Computed properties of NdSc3O8 (Cm)

This crystal was modelled from ScO2 (C2/m) by replacing 25% of the Sc by Nd in an ordered pattern.

Method
Structure relaxed by PBEsol in the program VASP. Also run on that structure: the hybrid HSE06 (our DFT code).

Computing times, on virtual CPUs of a shared AMD EPYC server
Method | k-points | One run
PBEsol (VASP) | 9×9×5 | not given
HSE06 (our DFT code) | 9×9×5 | 36 min on 16 CPUs
One run is the wall time to compute the 12-atom cell from scratch, at fixed geometry with those k-points, plus any analysis of its bands, orbitals and charges, which differs between methods.

PBEsol: Without U the 4f levels lie too near the Fermi level. HSE06: An open 4f shell can settle in one of several states, which need not be the lowest. The spins were started parallel, and another order may lie lower.

Properties
Property | PBEsol | HSE06
Band gap (eV) | 0.36 | 4.87
Formation energy (eV/atom) | −2.936 | n/a
Spin moment per atom (μB) | 0.25 | 0.25
Volume per atom (Å³) | 11.34 | n/a

In PBEsol the valence edge is mainly Nd f; the conduction edge is mainly Nd f. PBEsol in our DFT code has no result, as its electronic state failed the program's own checks. r2SCAN in our DFT code has no result, as its relaxation didn't settle in 14 steps.

Stability
At 0 K, the machine-learned potential SevenNet-0 finds no imaginary vibration in a supercell of 24 atoms. Its PBEsol energy of mixing from ScO2 and NdO2 in the C2/m structure is +54 meV/atom.

Structure
{"space_group": "Cm (No. 8)", "abc_angstrom": [12.853, 3.535, 6.544], "angles": [90, 113.7, 90], "sites": [["O", "2a", 0.5769, 0, 0.7229], ["O", "2a", 0.0794, 0, 0.2231], ["O", "2a", 0.9292, 0, 0.7648], ["O", "2a", 0.4391, 0, 0.3119], ["O", "2a", 0.7079, 0, 0.1198], ["O", "2a", 0.2262, 0, 0.6194], ["O", "2a", 0.7762, 0, 0.3632], ["O", "2a", 0.2639, 0, 0.8619], ["Nd", "2a", 0.8813, 0, 0.0762], ["Sc", "2a", 0.3928, 0, 0.5737], ["Sc", "2a", 0.6185, 0, 0.435], ["Sc", "2a", 0.1086, 0, 0.9281]]}